Relaxed structures from a DFT study of P on Se's site in GeAsSe (Pnna)

They can include metastable forms and reference structures, such as a clean host or a free molecule. Learned potentials proposed many of the starting structures, and made any amorphous part.

A periodic cell (As16Ge16PSe15, charge -1), relaxed in r2SCAN+rVV10:
48
Lattice="10.1717 0 0 0 10.1885 0 0 0 11.9088" pbc="T T T"
Se 0.288 8.623 1.248
Se 2.184 1.578 1.325
Se 7.27 1.601 1.325
Se 5.445 8.591 1.275
As 4.728 4.175 1.57
As 9.84 4.208 1.618
As 2.967 5.873 1.555
As 8.093 5.92 1.566
Ge 1.25 10.14 2.765
Ge 6.355 10.17 2.791
Ge 4.035 7.595 2.922
Ge 3.594 2.526 3.002
Ge 8.699 2.535 2.994
Ge 9.233 7.559 3.044
Ge 6.396 5.081 3.153
Ge 1.269 5.184 3.277
As 4.658 0.813 4.386
As 9.76 0.824 4.393
As 2.876 9.202 4.371
As 8.012 9.254 4.362
Se 5.461 6.687 4.615
P 0.47 6.793 4.646
Se 2.226 3.507 4.674
Se 7.292 3.502 4.663
Se 9.819 3.503 7.246
Se 2.867 6.661 7.23
Se 8.008 6.7 7.224
Se 4.717 3.497 7.255
As 2.154 0.913 7.494
As 7.244 0.921 7.491
As 0.403 9.34 7.493
As 5.497 9.351 7.477
Ge 3.796 5.098 8.73
Ge 8.894 5.101 8.719
Ge 1.04 2.565 8.942
Ge 6.125 2.565 8.941
Ge 1.483 7.644 8.906
Ge 6.583 7.652 8.888
Ge 3.812 0.009 9.092
Ge 8.892 0.017 9.104
As 7.203 4.277 10.346
As 0.365 5.987 10.337
As 5.455 6 10.317
As 2.117 4.264 10.362
Se 4.693 1.612 10.595
Se 9.778 1.621 10.598
Se 2.902 8.596 10.569
Se 7.977 8.602 10.576

A periodic cell (As16Ge16PSe15, charge +1), relaxed in r2SCAN+rVV10:
48
Lattice="10.1717 0 0 0 10.1885 0 0 0 11.9088" pbc="T T T"
Se 2.076 1.438 1.349
Se 7.408 1.513 1.306
Se 5.546 8.59 1.275
As 3.076 5.89 1.388
As 4.714 4.08 1.451
As 9.768 4.168 1.496
As 7.998 5.872 1.508
Se 0.589 8.191 1.949
Ge 6.372 0.012 2.785
Ge 3.534 2.514 2.917
Ge 4.109 7.607 2.894
Ge 8.743 2.512 3.004
Ge 1.335 5.096 2.958
Ge 1.348 0.017 3.079
Ge 6.317 4.958 3.089
Ge 8.739 7.434 3.263
P 0.718 7.071 4.034
As 4.732 0.944 4.374
As 3.123 9.27 4.496
As 7.918 9.355 4.537
As 9.74 0.868 4.552
Se 7.291 3.475 4.632
Se 2.187 3.605 4.572
Se 5.453 6.579 4.582
Se 9.781 3.541 7.244
Se 2.83 6.693 7.205
Se 7.963 6.688 7.22
Se 4.691 3.516 7.272
As 2.158 0.933 7.503
As 7.202 0.946 7.519
As 0.405 9.365 7.471
As 5.471 9.354 7.518
Ge 3.769 5.14 8.714
Ge 8.858 5.118 8.735
Ge 1.031 2.599 8.919
Ge 1.463 7.672 8.894
Ge 6.59 7.68 8.905
Ge 6.084 2.587 8.975
Ge 3.789 0.024 9.126
Ge 8.895 0.04 9.075
As 2.098 4.295 10.343
As 0.35 6.014 10.317
As 5.441 6.034 10.306
As 7.177 4.297 10.365
Se 4.677 1.611 10.635
Se 9.785 1.632 10.571
Se 2.862 8.602 10.585
Se 8.024 8.619 10.566

A periodic cell (As16Ge16PSe15, atomic moments summing to 0.5 μB), relaxed in r2SCAN+rVV10:
48
Lattice="10.1717 0 0 0 10.1885 0 0 0 11.9088" pbc="T T T"
Se 2.169 1.609 1.301
Se 7.266 1.595 1.328
Se 0.353 8.56 1.302
Se 5.481 8.577 1.251
As 2.962 5.881 1.538
As 4.72 4.177 1.578
As 9.809 4.19 1.61
As 8.062 5.915 1.583
Ge 1.25 10.186 2.755
Ge 6.352 10.159 2.78
Ge 4.051 7.609 2.888
Ge 3.588 2.517 2.993
Ge 8.676 2.529 3.011
Ge 9.167 7.576 3.025
Ge 1.28 5.114 3.215
Ge 6.368 5.075 3.18
As 2.883 9.217 4.327
As 4.644 0.796 4.394
As 9.76 0.825 4.402
As 7.997 9.262 4.385
Se 5.432 6.704 4.614
P 0.537 6.809 4.579
Se 2.216 3.5 4.672
Se 7.278 3.499 4.682
Se 9.813 3.516 7.247
Se 2.881 6.679 7.242
Se 7.994 6.688 7.234
Se 4.724 3.497 7.262
As 2.165 0.913 7.499
As 7.245 0.926 7.498
As 0.415 9.343 7.5
As 5.496 9.353 7.498
Ge 3.805 5.103 8.729
Ge 8.891 5.103 8.734
Ge 1.047 2.568 8.934
Ge 1.488 7.648 8.916
Ge 6.583 7.66 8.903
Ge 6.128 2.566 8.951
Ge 3.81 0.012 9.113
Ge 8.897 0.018 9.099
As 2.123 4.266 10.35
As 0.372 5.987 10.339
As 5.462 5.999 10.322
As 7.207 4.275 10.356
Se 4.701 1.613 10.606
Se 9.784 1.624 10.591
Se 2.902 8.593 10.585
Se 7.992 8.605 10.577

A periodic cell (As16Ge16PSe15, charge -1), relaxed in r2SCAN+rVV10:
48
Lattice="10.1717 0 0 0 10.1885 0 0 0 11.9088" pbc="T T T"
Se 0.186 8.736 1.159
Se 2.193 1.603 1.337
Se 5.468 8.634 1.272
Se 7.254 1.644 1.387
As 3.045 5.826 1.486
As 8.097 5.926 1.547
As 4.792 4.115 1.59
As 9.848 4.213 1.606
Ge 1.222 10.147 2.728
Ge 6.33 0.01 2.848
Ge 4.05 7.577 2.863
Ge 3.611 2.504 3.043
Ge 8.723 2.559 3.03
Ge 9.236 7.606 2.97
Ge 6.428 5.086 3.163
Ge 1.323 5.21 3.194
As 2.755 9.063 4.323
As 4.606 0.764 4.42
As 9.771 0.825 4.403
As 8.021 9.247 4.367
P 0.598 6.917 4.514
Se 5.464 6.707 4.587
Se 2.235 3.57 4.659
Se 7.372 3.576 4.71
Se 4.723 3.497 7.223
Se 9.852 3.52 7.225
Se 2.886 6.668 7.228
Se 8.04 6.699 7.2
As 5.505 9.338 7.443
As 2.165 0.903 7.474
As 7.254 0.909 7.456
As 0.419 9.326 7.473
Ge 3.813 5.089 8.714
Ge 8.914 5.102 8.705
Ge 1.054 2.559 8.921
Ge 6.141 2.563 8.901
Ge 1.502 7.646 8.905
Ge 6.596 7.644 8.853
Ge 3.83 0.004 9.069
Ge 8.901 0.009 9.071
As 2.139 4.248 10.347
As 7.227 4.256 10.321
As 0.39 5.976 10.324
As 5.485 5.984 10.29
Se 7.975 8.604 10.547
Se 4.719 1.61 10.564
Se 9.774 1.623 10.566
Se 2.923 8.604 10.562

A periodic cell (As32Ge32PSe31, charge +1), relaxed in r2SCAN+rVV10:
96
Lattice="10.1717 10.1885 0 10.1717 -10.1885 0 10.1717 0 -11.9088" pbc="T T T"
Se 15.642 -1.611 -10.595
Se 25.851 -1.606 -10.626
Se 22.478 1.426 -10.572
Se 17.529 1.502 -10.583
Se 12.36 1.568 -10.608
Se 27.648 1.581 -10.642
Se 20.731 8.543 -10.621
As 19.923 -5.994 -10.465
As 23.462 -4.292 -10.476
As 18.135 -4.285 -10.434
As 14.964 4.119 -10.357
As 19.981 4.165 -10.365
As 24.97 4.16 -10.442
As 18.25 5.922 -10.373
As 23.269 5.953 -10.388
Se 20.935 -1.983 -9.997
Ge 11.46 -0.044 -9.137
Ge 16.486 0.007 -9.094
Ge 26.769 -0.015 -9.148
Ge 18.896 -7.667 -8.979
Ge 21.677 -5.105 -8.975
Ge 14.211 -2.573 -8.953
Ge 24.459 -2.572 -8.954
Ge 23.924 2.494 -8.985
Ge 21.704 0.027 -8.851
Ge 13.741 2.542 -8.93
Ge 18.886 2.518 -8.91
Ge 19.322 7.611 -8.939
Ge 16.465 -5.197 -8.83
Ge 16.586 5.068 -8.755
Ge 21.625 5.071 -8.762
Ge 18.91 -2.725 -8.697
P 21.056 -3.121 -7.919
As 8.07 -0.882 -7.519
As 13.112 -0.907 -7.513
As 9.815 0.865 -7.535
As 14.821 0.878 -7.491
As 25.147 0.931 -7.541
As 23.482 -0.867 -7.399
As 18.1 -0.826 -7.388
As 19.916 0.867 -7.392
Se 17.5 -6.678 -7.319
Se 15.637 -3.568 -7.317
Se 10.554 -3.533 -7.264
Se 17.455 3.465 -7.263
Se 22.536 3.453 -7.3
Se 12.324 3.616 -7.325
Se 15.676 6.661 -7.273
Se 14.89 -6.702 -4.664
Se 18.174 -3.528 -4.675
Se 9.805 3.496 -4.675
Se 14.876 3.496 -4.661
Se 13.024 6.665 -4.676
Se 7.994 -3.514 -4.634
Se 13.078 -3.515 -4.65
Se 19.977 3.495 -4.649
As 5.489 -0.888 -4.4
As 10.555 -0.886 -4.417
As 15.625 -0.89 -4.4
As 20.733 -0.877 -4.415
As 7.227 0.864 -4.428
As 12.309 0.856 -4.425
As 17.364 0.867 -4.4
As 22.487 0.859 -4.421
Ge 8.895 -5.111 -3.152
Ge 13.993 -5.105 -3.168
Ge 8.896 5.077 -3.171
Ge 13.962 5.096 -3.183
Ge 11.227 -7.649 -2.993
Ge 11.652 -2.561 -2.997
Ge 16.761 -2.558 -3.01
Ge 6.594 -2.544 -2.97
Ge 6.132 2.538 -2.997
Ge 11.223 2.545 -3.009
Ge 16.269 2.545 -2.975
Ge 11.651 7.639 -2.989
Ge 3.815 -0.002 -2.81
Ge 8.895 0.005 -2.816
Ge 13.956 -0.012 -2.792
Ge 19.063 0.004 -2.818
As 12.315 -5.966 -1.564
As 10.566 -4.225 -1.559
As 15.661 -4.215 -1.577
As 7.222 4.215 -1.569
As 12.3 4.223 -1.571
As 17.366 4.232 -1.56
As 10.553 5.967 -1.568
As 15.624 5.985 -1.575
Se 9.802 -8.594 -1.332
Se 2.902 -1.598 -1.332
Se 8.003 -1.574 -1.304
Se 13.024 -1.596 -1.307
Se 18.169 -1.605 -1.343
Se 4.72 1.595 -1.322
Se 9.802 1.607 -1.336
Se 14.858 1.589 -1.307

A periodic cell (As32Ge32PSe31, atomic moments summing to 0.5 μB), relaxed in r2SCAN+rVV10:
96
Lattice="10.1717 10.1885 0 10.1717 -10.1885 0 10.1717 0 -11.9088" pbc="T T T"
Se 15.631 -1.614 -10.604
Se 20.706 -1.632 -10.575
Se 25.81 -1.598 -10.632
Se 12.351 1.575 -10.604
Se 17.446 1.573 -10.603
Se 22.536 1.569 -10.617
Se 27.619 1.575 -10.591
Se 20.715 8.577 -10.608
As 14.879 -5.988 -10.352
As 23.289 -4.264 -10.363
As 13.13 -4.246 -10.364
As 14.874 4.197 -10.359
As 19.96 4.203 -10.362
As 18.213 5.947 -10.369
As 19.97 -5.98 -10.34
As 18.22 -4.234 -10.336
Ge 11.447 -0.017 -9.117
Ge 16.533 -0.016 -9.116
Ge 21.601 0 -9.128
Ge 26.702 -0.02 -9.115
Ge 24.394 -2.565 -8.98
Ge 18.86 -7.649 -8.93
Ge 14.213 -2.56 -8.938
Ge 19.323 -2.595 -8.862
Ge 13.756 2.538 -8.939
Ge 18.85 2.539 -8.939
Ge 23.938 2.527 -8.943
Ge 19.299 7.629 -8.941
Ge 16.538 5.088 -8.763
Ge 21.622 5.088 -8.761
Ge 16.537 -5.098 -8.749
Ge 21.603 -5.062 -8.721
As 23.274 -0.908 -7.557
As 8.036 -0.881 -7.51
As 13.122 -0.881 -7.512
As 18.194 -0.883 -7.503
As 25.023 0.85 -7.51
As 9.784 0.865 -7.51
As 14.863 0.871 -7.519
As 19.94 0.869 -7.511
Se 17.452 -6.688 -7.263
Se 10.541 -3.505 -7.271
Se 15.613 -3.512 -7.26
P 20.855 -3.397 -7.319
Se 12.364 3.508 -7.27
Se 17.441 3.497 -7.274
Se 22.528 3.489 -7.282
Se 15.626 6.696 -7.289
Se 14.882 -6.692 -4.65
Se 18.175 -3.513 -4.661
Se 9.817 3.504 -4.658
Se 7.974 -3.511 -4.639
Se 13.066 -3.503 -4.643
Se 14.887 3.491 -4.64
Se 19.968 3.494 -4.648
Se 13.071 6.674 -4.636
As 5.474 -0.881 -4.4
As 10.563 -0.88 -4.408
As 15.655 -0.874 -4.414
As 20.739 -0.88 -4.408
As 7.219 0.87 -4.413
As 12.312 0.865 -4.41
As 17.396 0.879 -4.408
As 22.482 0.87 -4.41
Ge 8.886 -5.103 -3.155
Ge 13.972 -5.099 -3.161
Ge 8.897 5.086 -3.163
Ge 13.981 5.087 -3.15
Ge 11.215 -7.64 -2.983
Ge 6.571 -2.549 -2.972
Ge 11.658 -2.547 -2.977
Ge 16.757 -2.547 -2.999
Ge 6.126 2.547 -2.984
Ge 16.303 2.548 -2.971
Ge 11.227 2.55 -2.986
Ge 11.66 7.639 -2.978
Ge 3.807 0.003 -2.799
Ge 8.895 0.003 -2.807
Ge 13.988 -0.001 -2.803
Ge 19.072 0.004 -2.808
As 12.303 -5.964 -1.551
As 10.555 -4.22 -1.56
As 15.649 -4.213 -1.578
As 7.22 4.226 -1.558
As 10.555 5.969 -1.559
As 12.305 4.228 -1.548
As 17.39 4.227 -1.54
As 15.642 5.97 -1.549
Se 9.805 -8.595 -1.313
Se 2.886 -1.578 -1.311
Se 7.981 -1.577 -1.314
Se 13.072 -1.587 -1.316
Se 18.162 -1.593 -1.329
Se 4.712 1.6 -1.312
Se 9.801 1.604 -1.323
Se 14.886 1.592 -1.308

A periodic cell (As32Ge32PSe31, charge -1), relaxed in r2SCAN+rVV10:
96
Lattice="10.1717 10.1885 0 10.1717 -10.1885 0 10.1717 0 -11.9088" pbc="T T T"
Se 15.624 -1.599 -10.605
Se 25.815 -1.592 -10.6
Se 20.629 -1.547 -10.646
Se 12.372 1.571 -10.61
Se 17.434 1.598 -10.598
Se 22.537 1.592 -10.605
Se 27.633 1.605 -10.575
Se 20.712 8.594 -10.601
As 13.14 -4.229 -10.358
As 14.863 4.223 -10.366
As 19.949 4.226 -10.363
As 18.201 5.971 -10.366
As 14.894 -5.967 -10.338
As 19.992 -5.929 -10.297
As 18.253 -4.192 -10.313
As 23.274 -4.245 -10.348
Ge 11.453 0.003 -9.114
Ge 16.556 -0.017 -9.113
Ge 21.603 -0.024 -9.15
Ge 26.701 0.011 -9.102
Ge 24.373 -2.558 -8.956
Ge 18.875 -7.609 -8.915
Ge 14.22 -2.543 -8.93
Ge 18.862 2.544 -8.941
Ge 23.942 2.548 -8.935
Ge 13.758 2.562 -8.938
Ge 19.288 7.652 -8.937
Ge 19.42 -2.588 -8.814
Ge 16.527 5.099 -8.762
Ge 21.622 5.104 -8.765
Ge 16.569 -5.069 -8.743
Ge 21.599 -4.966 -8.629
As 8.041 -0.854 -7.503
As 13.13 -0.86 -7.51
As 18.222 -0.866 -7.513
As 23.249 -0.912 -7.527
As 9.794 0.887 -7.507
As 14.874 0.884 -7.534
As 19.963 0.877 -7.528
As 25.013 0.861 -7.522
Se 10.534 -3.493 -7.275
Se 15.623 -3.489 -7.255
Se 12.376 3.512 -7.266
Se 17.456 3.516 -7.28
Se 22.527 3.516 -7.277
Se 15.62 6.692 -7.273
Se 17.45 -6.671 -7.25
P 20.835 -3.366 -7.232
Se 14.867 -6.693 -4.664
Se 18.186 -3.497 -4.664
Se 9.82 3.498 -4.667
Se 13.056 6.64 -4.651
Se 7.973 -3.524 -4.63
Se 13.044 -3.516 -4.632
Se 14.883 3.473 -4.637
Se 19.96 3.488 -4.645
As 5.454 -0.899 -4.41
As 10.547 -0.893 -4.383
As 15.637 -0.883 -4.405
As 20.713 -0.897 -4.418
As 7.199 0.849 -4.425
As 12.296 0.849 -4.4
As 17.384 0.86 -4.408
As 22.456 0.855 -4.421
Ge 13.967 -5.109 -3.156
Ge 8.894 5.082 -3.179
Ge 13.978 5.073 -3.151
Ge 8.886 -5.114 -3.142
Ge 11.207 -7.653 -2.98
Ge 6.558 -2.558 -2.972
Ge 11.652 -2.555 -2.952
Ge 16.751 -2.563 -3.001
Ge 6.114 2.539 -3.005
Ge 11.206 2.538 -2.984
Ge 16.303 2.533 -2.967
Ge 11.651 7.621 -2.999
Ge 3.788 -0.004 -2.815
Ge 8.87 0.002 -2.801
Ge 13.978 -0.006 -2.793
Ge 19.061 -0.007 -2.804
As 15.649 -4.229 -1.57
As 7.218 4.21 -1.574
As 10.552 5.959 -1.564
As 12.302 -5.98 -1.54
As 10.553 -4.234 -1.536
As 12.297 4.211 -1.548
As 17.389 4.21 -1.53
As 15.641 5.955 -1.545
Se 9.789 -8.597 -1.31
Se 2.879 -1.594 -1.33
Se 7.955 -1.579 -1.307
Se 13.07 -1.589 -1.299
Se 18.142 -1.596 -1.321
Se 4.698 1.597 -1.33
Se 9.767 1.612 -1.322
Se 14.88 1.592 -1.301

A periodic cell (As16Ge16PSe15, charge +1), relaxed in r2SCAN+rVV10:
48
Lattice="10.1717 0 0 0 10.1885 0 0 0 11.9088" pbc="T T T"
Se 10.109 8.818 1.085
Se 5.731 8.623 1.194
Se 2.171 1.728 1.255
As 3.171 5.607 1.316
Se 7.245 1.634 1.606
As 4.934 3.923 1.653
As 9.881 4.233 1.821
As 8.154 5.956 1.789
Ge 0.947 0.18 2.483
Ge 4.231 7.409 2.515
Ge 6.342 10.102 2.982
Ge 3.591 2.402 3.1
Ge 9.302 7.724 3.067
Ge 1.535 5.255 3.187
Ge 8.691 2.603 3.261
Ge 6.411 5.049 3.308
As 2.607 8.908 3.598
As 4.34 0.445 4.508
As 9.847 0.847 4.512
Se 5.3 6.746 4.549
P 1.03 7.217 4.476
As 8.072 9.271 4.562
Se 2.297 3.6 4.71
Se 7.265 3.548 4.905
Se 7.955 6.615 7.207
Se 9.813 3.502 7.289
Se 2.896 6.668 7.32
Se 4.73 3.463 7.364
As 7.23 0.913 7.55
As 0.446 9.319 7.53
As 5.466 9.351 7.517
As 2.18 0.898 7.583
Ge 3.795 5.076 8.809
Ge 8.886 5.104 8.764
Ge 6.562 7.625 8.857
Ge 1.028 2.558 8.982
Ge 6.155 2.551 9.048
Ge 1.511 7.657 8.985
Ge 8.916 10.185 9.101
Ge 3.838 0.015 9.19
As 2.093 4.244 10.399
As 7.212 4.3 10.418
As 0.367 5.99 10.374
As 5.462 6.018 10.36
Se 8.006 8.535 10.508
Se 9.76 1.599 10.633
Se 4.756 1.582 10.707
Se 2.923 8.598 10.662

A periodic cell (As16Ge16PSe15, atomic moments summing to 0.5 μB), relaxed in r2SCAN+rVV10:
48
Lattice="10.1717 0 0 0 10.1885 0 0 0 11.9088" pbc="T T T"
Se 0.296 8.62 1.234
Se 5.538 8.583 1.221
Se 2.153 1.641 1.286
Se 7.269 1.617 1.355
As 2.999 5.862 1.469
As 4.761 4.163 1.562
As 9.805 4.188 1.612
As 8.074 5.922 1.588
Ge 1.226 0.014 2.712
Ge 4.066 7.61 2.809
Ge 6.361 10.162 2.79
Ge 3.595 2.52 2.978
Ge 8.681 2.545 3.042
Ge 9.179 7.608 2.991
Ge 1.304 5.134 3.156
Ge 6.378 5.09 3.182
As 2.86 9.191 4.255
As 4.625 0.788 4.388
As 9.787 0.851 4.417
As 8.021 9.278 4.393
P 0.617 6.883 4.517
Se 2.237 3.546 4.644
Se 5.407 6.727 4.582
Se 7.27 3.515 4.697
Se 9.817 3.524 7.226
Se 2.89 6.702 7.246
Se 7.984 6.678 7.198
Se 4.721 3.509 7.266
As 2.159 0.916 7.494
As 7.229 0.934 7.495
As 0.41 9.343 7.47
As 5.48 9.359 7.467
Ge 3.8 5.113 8.732
Ge 8.886 5.107 8.713
Ge 1.043 2.584 8.921
Ge 1.493 7.676 8.915
Ge 6.582 7.671 8.863
Ge 6.129 2.583 8.956
Ge 3.819 0.037 9.102
Ge 8.905 0.037 9.072
As 2.11 4.278 10.344
As 0.364 6.003 10.315
As 5.465 6.025 10.306
As 7.207 4.298 10.353
Se 8.005 8.607 10.532
Se 4.704 1.631 10.611
Se 9.775 1.644 10.575
Se 2.902 8.632 10.584

A periodic cell (As16Ge16PSe15, charge +1), relaxed in HSE06:
48
Lattice="10.1717 0 0 0 10.1885 0 0 0 11.9088" pbc="T T T"
Se 7.384 1.524 1.319
Se 5.551 8.579 1.292
Se 2.069 1.456 1.366
As 3.088 5.878 1.409
As 4.718 4.072 1.472
As 9.767 4.16 1.52
As 8.006 5.859 1.525
Se 0.61 8.181 1.942
Ge 6.365 0.011 2.787
Ge 3.53 2.509 2.929
Ge 4.122 7.593 2.9
Ge 8.733 2.498 3.006
Ge 1.34 5.092 2.961
Ge 1.344 0.008 3.064
Ge 6.324 4.952 3.098
Ge 8.758 7.446 3.237
P 0.724 7.076 4.016
As 4.724 0.928 4.372
As 9.737 0.849 4.536
As 3.12 9.26 4.47
As 7.921 9.35 4.513
Se 7.285 3.454 4.622
Se 2.165 3.587 4.56
Se 5.488 6.593 4.569
Se 2.844 6.71 7.23
Se 7.977 6.707 7.245
Se 4.677 3.509 7.288
Se 9.776 3.532 7.26
As 2.151 0.934 7.516
As 7.197 0.943 7.534
As 0.402 9.382 7.487
As 5.471 9.368 7.532
Ge 3.766 5.141 8.716
Ge 8.86 5.119 8.733
Ge 1.026 2.601 8.923
Ge 1.463 7.682 8.894
Ge 6.591 7.689 8.904
Ge 6.074 2.587 8.972
Ge 3.787 0.035 9.126
Ge 8.894 0.051 9.08
As 2.09 4.305 10.328
As 7.164 4.308 10.338
As 0.351 6.019 10.302
As 5.439 6.04 10.289
Se 8.036 8.613 10.545
Se 4.666 1.626 10.623
Se 9.776 1.649 10.565
Se 2.876 8.597 10.563

A periodic cell (As16Ge16PSe15, net moment 1 μB), relaxed in HSE06:
48
Lattice="10.1717 0 0 0 10.1885 0 0 0 11.9088" pbc="T T T"
Se 2.152 1.602 1.316
Se 7.248 1.594 1.348
Se 0.373 8.541 1.312
Se 5.49 8.563 1.263
As 4.721 4.164 1.595
As 9.806 4.179 1.623
As 2.973 5.864 1.556
As 8.074 5.904 1.596
Ge 6.354 10.145 2.783
Ge 1.245 10.175 2.76
Ge 4.065 7.598 2.889
Ge 3.573 2.508 2.992
Ge 8.666 2.519 3.013
Ge 9.178 7.574 3.017
Ge 1.279 5.111 3.207
Ge 6.374 5.069 3.176
As 2.904 9.226 4.304
As 4.649 0.794 4.379
As 9.754 0.815 4.392
As 8.008 9.256 4.372
Se 5.45 6.702 4.601
P 0.552 6.816 4.564
Se 2.201 3.495 4.652
Se 7.267 3.488 4.669
Se 8.004 6.7 7.246
Se 4.704 3.496 7.28
Se 9.796 3.512 7.265
Se 2.894 6.694 7.253
As 2.155 0.917 7.52
As 7.233 0.927 7.521
As 0.416 9.354 7.509
As 5.496 9.362 7.51
Ge 3.8 5.112 8.733
Ge 8.888 5.11 8.736
Ge 1.032 2.575 8.94
Ge 1.499 7.661 8.911
Ge 6.594 7.669 8.898
Ge 6.112 2.573 8.956
Ge 3.812 0.022 9.112
Ge 8.899 0.026 9.098
As 2.11 4.278 10.335
As 7.195 4.287 10.339
As 0.375 6 10.319
As 5.465 6.011 10.306
Se 4.689 1.625 10.601
Se 9.771 1.634 10.584
Se 2.918 8.594 10.569
Se 8.011 8.599 10.559

A periodic cell (As16Ge16PSe15, charge -1), relaxed in HSE06:
48
Lattice="10.1717 0 0 0 10.1885 0 0 0 11.9088" pbc="T T T"
Se 0.292 8.618 1.245
Se 2.164 1.575 1.345
Se 5.454 8.573 1.288
Se 7.253 1.599 1.354
As 4.728 4.162 1.6
As 9.844 4.202 1.644
As 2.977 5.855 1.57
As 8.11 5.912 1.585
Ge 1.245 10.125 2.764
Ge 6.356 10.151 2.796
Ge 4.039 7.587 2.918
Ge 3.584 2.508 3.005
Ge 8.697 2.524 2.999
Ge 9.255 7.557 3.039
Ge 6.406 5.076 3.152
Ge 1.272 5.196 3.277
As 8.025 9.245 4.348
As 4.655 0.791 4.372
As 9.759 0.807 4.379
As 2.882 9.201 4.351
Se 2.218 3.508 4.648
Se 7.286 3.488 4.647
Se 5.473 6.69 4.592
P 0.489 6.812 4.643
Se 2.879 6.675 7.243
Se 8.021 6.718 7.235
Se 4.692 3.493 7.273
Se 9.799 3.502 7.267
As 2.141 0.911 7.519
As 7.234 0.921 7.517
As 0.403 9.347 7.496
As 5.497 9.358 7.491
Ge 3.793 5.108 8.733
Ge 8.886 5.112 8.721
Ge 1.024 2.57 8.946
Ge 6.109 2.574 8.942
Ge 1.495 7.658 8.899
Ge 6.594 7.662 8.883
Ge 3.814 0.017 9.093
Ge 8.898 0.022 9.099
As 2.103 4.279 10.34
As 7.191 4.287 10.328
As 0.368 6.002 10.312
As 5.459 6.012 10.3
Se 4.684 1.623 10.585
Se 9.762 1.632 10.588
Se 2.922 8.591 10.551
Se 7.995 8.6 10.555

A periodic cell (As16Ge16PSe15, charge +1), relaxed in DD-RSH-CAM:
48
Lattice="10.1717 0 0 0 10.1885 0 0 0 11.9088" pbc="T T T"
Se 7.383 1.524 1.319
Se 5.553 8.58 1.29
Se 2.066 1.455 1.366
As 3.09 5.878 1.4
As 4.72 4.069 1.465
As 9.767 4.158 1.512
As 8.005 5.86 1.516
Se 0.613 8.178 1.945
Ge 6.365 0.011 2.788
Ge 3.528 2.509 2.929
Ge 4.123 7.593 2.899
Ge 8.732 2.498 3.006
Ge 1.341 5.092 2.958
Ge 1.345 0.007 3.066
Ge 6.325 4.951 3.097
Ge 8.756 7.444 3.237
P 0.726 7.077 4.02
As 4.725 0.93 4.378
As 9.737 0.85 4.543
As 3.121 9.259 4.477
As 7.92 9.349 4.521
Se 7.287 3.456 4.625
Se 2.164 3.589 4.561
Se 5.489 6.593 4.57
Se 2.843 6.709 7.227
Se 7.977 6.706 7.241
Se 4.676 3.51 7.286
Se 9.774 3.533 7.258
As 2.152 0.936 7.51
As 7.198 0.945 7.528
As 0.402 9.381 7.48
As 5.47 9.367 7.524
Ge 3.765 5.141 8.716
Ge 8.859 5.119 8.733
Ge 1.024 2.601 8.923
Ge 1.465 7.682 8.894
Ge 6.593 7.689 8.903
Ge 6.072 2.587 8.973
Ge 3.787 0.035 9.126
Ge 8.894 0.052 9.079
As 2.09 4.304 10.336
As 7.164 4.308 10.345
As 0.35 6.021 10.308
As 5.437 6.042 10.294
Se 8.037 8.612 10.546
Se 4.665 1.626 10.625
Se 9.775 1.649 10.567
Se 2.878 8.597 10.564

A periodic cell (As16Ge16PSe15, net moment 1 μB), relaxed in DD-RSH-CAM:
48
Lattice="10.1717 0 0 0 10.1885 0 0 0 11.9088" pbc="T T T"
Se 2.151 1.602 1.315
Se 7.246 1.594 1.347
Se 0.374 8.542 1.308
Se 5.491 8.563 1.261
As 2.973 5.864 1.547
As 4.722 4.162 1.589
As 9.808 4.176 1.618
As 8.075 5.904 1.588
Ge 6.353 10.145 2.784
Ge 1.244 10.175 2.76
Ge 4.066 7.597 2.888
Ge 3.572 2.507 2.992
Ge 8.664 2.518 3.014
Ge 9.182 7.573 3.016
Ge 1.279 5.112 3.207
Ge 6.375 5.07 3.175
As 2.902 9.223 4.308
As 4.649 0.794 4.386
As 9.755 0.816 4.399
As 8.007 9.254 4.377
Se 5.451 6.701 4.602
P 0.553 6.817 4.571
Se 2.201 3.496 4.654
Se 7.268 3.489 4.671
Se 8.004 6.698 7.244
Se 4.704 3.497 7.279
Se 9.796 3.513 7.264
Se 2.894 6.693 7.251
As 2.155 0.918 7.514
As 7.234 0.929 7.515
As 0.415 9.353 7.502
As 5.496 9.361 7.502
Ge 3.799 5.111 8.734
Ge 8.887 5.11 8.736
Ge 1.031 2.576 8.94
Ge 1.501 7.661 8.911
Ge 6.595 7.669 8.898
Ge 6.11 2.574 8.956
Ge 3.813 0.023 9.112
Ge 8.899 0.026 9.097
As 2.111 4.278 10.344
As 7.195 4.286 10.346
As 0.374 6.002 10.325
As 5.464 6.013 10.311
Se 4.688 1.625 10.603
Se 9.77 1.635 10.585
Se 2.92 8.594 10.57
Se 8.012 8.599 10.56

A periodic cell (As16Ge16PSe15, charge -1), relaxed in DD-RSH-CAM:
48
Lattice="10.1717 0 0 0 10.1885 0 0 0 11.9088" pbc="T T T"
Se 0.293 8.618 1.242
Se 2.162 1.575 1.344
Se 5.455 8.573 1.286
Se 7.252 1.599 1.353
As 4.729 4.16 1.594
As 9.845 4.2 1.637
As 2.977 5.856 1.56
As 8.11 5.912 1.577
Ge 1.245 10.124 2.764
Ge 6.356 10.151 2.797
Ge 4.041 7.585 2.917
Ge 3.583 2.507 3.006
Ge 8.695 2.524 2.999
Ge 9.257 7.556 3.037
Ge 6.407 5.076 3.152
Ge 1.273 5.196 3.275
As 4.654 0.791 4.38
As 9.758 0.808 4.386
As 2.881 9.197 4.358
As 8.024 9.242 4.354
Se 5.474 6.69 4.594
P 0.491 6.812 4.648
Se 2.218 3.509 4.65
Se 7.287 3.49 4.65
Se 2.88 6.675 7.241
Se 8.021 6.716 7.232
Se 4.691 3.494 7.271
Se 9.799 3.503 7.266
As 2.142 0.914 7.513
As 7.234 0.923 7.51
As 0.402 9.346 7.489
As 5.497 9.358 7.483
Ge 3.792 5.107 8.734
Ge 8.885 5.112 8.721
Ge 1.022 2.571 8.947
Ge 6.107 2.575 8.942
Ge 1.496 7.659 8.899
Ge 6.595 7.662 8.882
Ge 3.814 0.017 9.092
Ge 8.898 0.022 9.099
As 2.103 4.279 10.349
As 7.191 4.287 10.336
As 0.367 6.004 10.318
As 5.458 6.014 10.307
Se 4.683 1.624 10.586
Se 9.761 1.633 10.59
Se 2.924 8.591 10.552
Se 7.997 8.599 10.556
